Relaxed structures: NbNi3

Biaxial strain was applied to NbNi3 in the (010) plane. Positive strain is tensile. The atoms and the rest of the lattice relaxed, so that the only stress is the imposed one.

NbNi3 (Pmmn), relaxed in BLYP (VASP):
{"group": "Pmmn", "origin": 2, "cell": {"a": 4.327, "b": 5.184, "c": 4.617}, "sites": [["Nb", "2a", 0.25, 0.25, 0.1511], ["Ni", "2b", 0.25, 0.75, 0.1791], ["Ni", "4e", 0.25, 0.0001, 0.6601]]}

NbNi3 (Pmmn), relaxed in r2SCAN+SOC (our DFT code):
{"group": "Pmmn", "origin": 2, "cell": {"a": 4.214, "b": 5.066, "c": 4.512}, "sites": [["Nb", "2a", 0.25, 0.25, 0.1507], ["Ni", "2b", 0.25, 0.75, 0.1837], ["Ni", "4e", 0.25, 0.001, 0.6586]]}

NbNi3 (Pmmn), relaxed in MS-PBEl (VASP):
{"group": "Pmmn", "origin": 2, "cell": {"a": 4.211, "b": 5.064, "c": 4.503}, "sites": [["Nb", "2a", 0.25, 0.25, 0.1515], ["Ni", "2b", 0.25, 0.75, 0.1821], ["Ni", "4e", 0.25, 0.001, 0.6587]]}

NbNi3 (Pmmn), relaxed in rev-vdW-DF2 (CP2K):
{"group": "Pmmn", "origin": 2, "cell": {"a": 4.231, "b": 5.098, "c": 4.53}, "sites": [["Nb", "2a", 0.25, 0.25, 0.1522], ["Ni", "2b", 0.25, 0.75, 0.1822], ["Ni", "4e", 0.25, 0.0007, 0.6599]]}

NbNi3 (Pmmn), -1.6% biaxial strain in the (010) plane, relaxed in r2SCAN (our DFT code):
{"group": "Pmmn", "origin": 2, "cell": {"a": 4.147, "b": 5.134, "c": 4.439}, "sites": [["Nb", "2a", 0.25, 0.25, 0.154], ["Ni", "2b", 0.25, 0.75, 0.185], ["Ni", "4e", 0.25, 0.0016, 0.6604]]}

NbNi3 (Pmmn), -1.6% biaxial strain in the (010) plane, relaxed in PBEsol (our DFT code):
{"group": "Pmmn", "origin": 2, "cell": {"a": 4.129, "b": 5.116, "c": 4.423}, "sites": [["Nb", "2a", 0.25, 0.25, 0.1547], ["Ni", "2b", 0.25, 0.75, 0.1844], ["Ni", "4e", 0.25, 0.0015, 0.661]]}

NbNi3 (Pmmn), -1.6% biaxial strain in the (010) plane, relaxed in r2SCAN+SOC (our DFT code):
{"group": "Pmmn", "origin": 2, "cell": {"a": 4.146, "b": 5.135, "c": 4.44}, "sites": [["Nb", "2a", 0.25, 0.25, 0.1538], ["Ni", "2b", 0.25, 0.75, 0.1851], ["Ni", "4e", 0.25, 0.0016, 0.6604]]}

NbNi3 (Pmmn), -1.6% biaxial strain in the (010) plane, relaxed in HSE06 (our DFT code):
{"group": "Pmmn", "origin": 2, "cell": {"a": 4.161, "b": 5.088, "c": 4.425}, "sites": [["Nb", "2a", 0.25, 0.25, 0.153], ["Ni", "2b", 0.25, 0.75, 0.1781], ["Ni", "4e", 0.25, 0.0007, 0.6602]]}

NbNi3 (Pmmn), -0.8% biaxial strain in the (010) plane, relaxed in r2SCAN (our DFT code):
{"group": "Pmmn", "origin": 2, "cell": {"a": 4.181, "b": 5.098, "c": 4.475}, "sites": [["Nb", "2a", 0.25, 0.25, 0.1524], ["Ni", "2b", 0.25, 0.75, 0.1842], ["Ni", "4e", 0.25, 0.0013, 0.6595]]}

NbNi3 (Pmmn), -0.8% biaxial strain in the (010) plane, relaxed in PBEsol (our DFT code):
{"group": "Pmmn", "origin": 2, "cell": {"a": 4.162, "b": 5.08, "c": 4.459}, "sites": [["Nb", "2a", 0.25, 0.25, 0.1532], ["Ni", "2b", 0.25, 0.75, 0.1836], ["Ni", "4e", 0.25, 0.0012, 0.66]]}

NbNi3 (Pmmn), -0.8% biaxial strain in the (010) plane, relaxed in r2SCAN+SOC (our DFT code):
{"group": "Pmmn", "origin": 2, "cell": {"a": 4.18, "b": 5.099, "c": 4.476}, "sites": [["Nb", "2a", 0.25, 0.25, 0.1522], ["Ni", "2b", 0.25, 0.75, 0.1843], ["Ni", "4e", 0.25, 0.0013, 0.6594]]}

NbNi3 (Pmmn), -0.8% biaxial strain in the (010) plane, relaxed in HSE06 (our DFT code):
{"group": "Pmmn", "origin": 2, "cell": {"a": 4.195, "b": 5.054, "c": 4.461}, "sites": [["Nb", "2a", 0.25, 0.25, 0.1515], ["Ni", "2b", 0.25, 0.75, 0.1773], ["Ni", "4e", 0.25, 0.0004, 0.6594]]}

NbNi3 (Pmmn), +0.8% biaxial strain in the (010) plane, relaxed in r2SCAN (our DFT code):
{"group": "Pmmn", "origin": 2, "cell": {"a": 4.248, "b": 5.035, "c": 4.548}, "sites": [["Nb", "2a", 0.25, 0.25, 0.1494], ["Ni", "2b", 0.25, 0.75, 0.1832], ["Ni", "4e", 0.25, 0.0008, 0.6579]]}

NbNi3 (Pmmn), +0.8% biaxial strain in the (010) plane, relaxed in PBEsol (our DFT code):
{"group": "Pmmn", "origin": 2, "cell": {"a": 4.229, "b": 5.018, "c": 4.531}, "sites": [["Nb", "2a", 0.25, 0.25, 0.1503], ["Ni", "2b", 0.25, 0.75, 0.1826], ["Ni", "4e", 0.25, 0.0007, 0.6585]]}

NbNi3 (Pmmn), +0.8% biaxial strain in the (010) plane, relaxed in r2SCAN+SOC (our DFT code):
{"group": "Pmmn", "origin": 2, "cell": {"a": 4.247, "b": 5.036, "c": 4.548}, "sites": [["Nb", "2a", 0.25, 0.25, 0.1492], ["Ni", "2b", 0.25, 0.75, 0.1834], ["Ni", "4e", 0.25, 0.0008, 0.6579]]}

NbNi3 (Pmmn), +0.8% biaxial strain in the (010) plane, relaxed in HSE06 (our DFT code):
{"group": "Pmmn", "origin": 2, "cell": {"a": 4.263, "b": 4.995, "c": 4.533}, "sites": [["Nb", "2a", 0.25, 0.25, 0.1487], ["Ni", "2b", 0.25, 0.75, 0.1763], ["Ni", "4e", 0.25, 0.5, 0.6582]]}

NbNi3 (Pmmn), +1.6% biaxial strain in the (010) plane, relaxed in r2SCAN (our DFT code):
{"group": "Pmmn", "origin": 2, "cell": {"a": 4.282, "b": 5.007, "c": 4.584}, "sites": [["Nb", "2a", 0.25, 0.25, 0.1479], ["Ni", "2b", 0.25, 0.75, 0.183], ["Ni", "4e", 0.25, 0.0005, 0.6573]]}

NbNi3 (Pmmn), +1.6% biaxial strain in the (010) plane, relaxed in PBEsol (our DFT code):
{"group": "Pmmn", "origin": 2, "cell": {"a": 4.263, "b": 4.991, "c": 4.567}, "sites": [["Nb", "2a", 0.25, 0.25, 0.1489], ["Ni", "2b", 0.25, 0.75, 0.1824], ["Ni", "4e", 0.25, 0.0005, 0.658]]}

NbNi3 (Pmmn), +1.6% biaxial strain in the (010) plane, relaxed in BLYP (VASP):
{"group": "Pmmn", "origin": 2, "cell": {"a": 4.397, "b": 5.124, "c": 4.691}, "sites": [["Nb", "2a", 0.25, 0.25, 0.1483], ["Ni", "2b", 0.25, 0.75, 0.1789], ["Ni", "4e", 0.25, 0.5003, 0.6595]]}

NbNi3 (Pmmn), +1.6% biaxial strain in the (010) plane, relaxed in r2SCAN+SOC (our DFT code):
{"group": "Pmmn", "origin": 2, "cell": {"a": 4.281, "b": 5.009, "c": 4.584}, "sites": [["Nb", "2a", 0.25, 0.25, 0.1478], ["Ni", "2b", 0.25, 0.75, 0.1833], ["Ni", "4e", 0.25, 0.0005, 0.6574]]}

NbNi3 (Pmmn), +1.6% biaxial strain in the (010) plane, relaxed in MS-PBEl (VASP):
{"group": "Pmmn", "origin": 2, "cell": {"a": 4.278, "b": 5.009, "c": 4.575}, "sites": [["Nb", "2a", 0.25, 0.25, 0.1482], ["Ni", "2b", 0.25, 0.75, 0.184], ["Ni", "4e", 0.25, 0.0007, 0.6571]]}

NbNi3 (Pmmn), +1.6% biaxial strain in the (010) plane, relaxed in HSE06 (our DFT code):
{"group": "Pmmn", "origin": 2, "cell": {"a": 4.297, "b": 4.969, "c": 4.569}, "sites": [["Nb", "2a", 0.25, 0.25, 0.1473], ["Ni", "2b", 0.25, 0.75, 0.1762], ["Ni", "4e", 0.25, 0.5002, 0.6578]]}

NbNi3 (Pmmn), +1.6% biaxial strain in the (010) plane, relaxed in rev-vdW-DF2 (CP2K):
{"group": "Pmmn", "origin": 2, "cell": {"a": 4.299, "b": 5.041, "c": 4.602}, "sites": [["Nb", "2a", 0.25, 0.25, 0.1493], ["Ni", "2b", 0.25, 0.75, 0.1821], ["Ni", "4e", 0.25, 0.0001, 0.6587]]}

NbNi3 (Pmmn), +1.6% biaxial strain in the (010) plane, other dimensions held, relaxed in r2SCAN (our DFT code):
{"group": "Pmmn", "origin": 2, "cell": {"a": 4.282, "b": 5.065, "c": 4.584}, "sites": [["Nb", "2a", 0.25, 0.25, 0.1488], ["Ni", "2b", 0.25, 0.75, 0.1829], ["Ni", "4e", 0.25, 0.0007, 0.658]]}

NbNi3 (Pmmn), +1.6% biaxial strain in the (010) plane, other dimensions held, relaxed in PBEsol (our DFT code):
{"group": "Pmmn", "origin": 2, "cell": {"a": 4.263, "b": 5.048, "c": 4.567}, "sites": [["Nb", "2a", 0.25, 0.25, 0.1497], ["Ni", "2b", 0.25, 0.75, 0.1823], ["Ni", "4e", 0.25, 0.0007, 0.6586]]}

NbNi3 (Pmmn), +1.6% biaxial strain in the (010) plane, other dimensions held, relaxed in r2SCAN+SOC (our DFT code):
{"group": "Pmmn", "origin": 2, "cell": {"a": 4.281, "b": 5.066, "c": 4.584}, "sites": [["Nb", "2a", 0.25, 0.25, 0.1486], ["Ni", "2b", 0.25, 0.75, 0.1832], ["Ni", "4e", 0.25, 0.0007, 0.658]]}

NbNi3 (Pmmn), +1.6% biaxial strain in the (010) plane, other dimensions held, relaxed in HSE06 (our DFT code):
{"group": "Pmmn", "origin": 2, "cell": {"a": 4.297, "b": 5.023, "c": 4.569}, "sites": [["Nb", "2a", 0.25, 0.25, 0.1479], ["Ni", "2b", 0.25, 0.75, 0.1758], ["Ni", "4e", 0.25, 0.5001, 0.6585]]}
